Tetragonal Sr2AlTaO6 from first principles

Sr2AlTaO6 was derived from Sr2AlBiO6 (I4/m) by replacing Bi by Ta.

The geometry is from PBEsol (our DFT code, 420 eV cutoff) under symmetry constraints. Values from the hybrid HSE06 (our DFT code) and the machine-learned potential PET-MAD-S 1.6 follow a separate relaxation.

Computing times, on virtual CPUs of a shared AMD EPYC server
Method | k-points | One run
PBEsol (our DFT code) | 6×6×6 | 19 s on 1 CPU
r2SCAN (our DFT code) | 6×6×6 | 14 s on 1 CPU
HSE06 (our DFT code) | 3×3×3 | 29 s on 1 CPU
SCAN0 (VASP) | 3×3×3 | not given
PET-MAD-S 1.6 | n/a | under 1 s on 1 CPU
One run is the wall time to compute the 10-atom cell from scratch, at fixed geometry with those k-points, plus any analysis of its bands, orbitals and charges, which differs between methods. Semilocal runs correct the energies, forces and stresses of HSE06 (our DFT code) and SCAN0 (VASP) for a coarse k-mesh, and a single run's time leaves them out.

A static permittivity above about 25 can be sensitive to the pseudopotential for Ta. Programs then differ by 10 to 40%, and two that agree can share an error. The HSE06 k-mesh is coarse, which can put its gap about 0.05 eV off.

Property | Method and value
Band gap (eV) | PBEsol gives 3.66, HSE06 gives 5.27
Formation energy (eV/atom) | PBEsol gives −3.171, HSE06 gives −3.176
Volume per atom (Å³) | PBEsol gives 11.72, HSE06 gives 11.77, PET-MAD-S 1.6 gives 11.81
Mean static permittivity | PBEsol gives 25.5
Bulk modulus (GPa) | HSE06 gives 187, PET-MAD-S 1.6 gives 176

In PBEsol the gap is direct; the valence edge is mainly O p; the conduction edge is mainly Ta d.

A sample of this composition has been made, with a cell that fits Fm-3m (quoted by Bhalla et al., 1995).

At 0 K, PBEsol finds it unstable, with imaginary vibration at the zone centre (down to 40i cm⁻¹), though PBEsol in the program VASP finds no imaginary vibration at the zone centre.

data_Sr2AlTaO6
_symmetry_space_group_name_H-M 'I4/m'
_symmetry_Int_Tables_number 87
_cell_length_a 5.493
_cell_length_b 5.493
_cell_length_c 7.771
_cell_angle_alpha 90
_cell_angle_beta 90
_cell_angle_gamma 90
loop_
_atom_site_label
_atom_site_fract_x
_atom_site_fract_y
_atom_site_fract_z
O1 0 0 0.2544
O2 0.2469 0.2619 0
Al1 0 0 0.5
Sr1 0 0.5 0.25
Ta1 0 0 0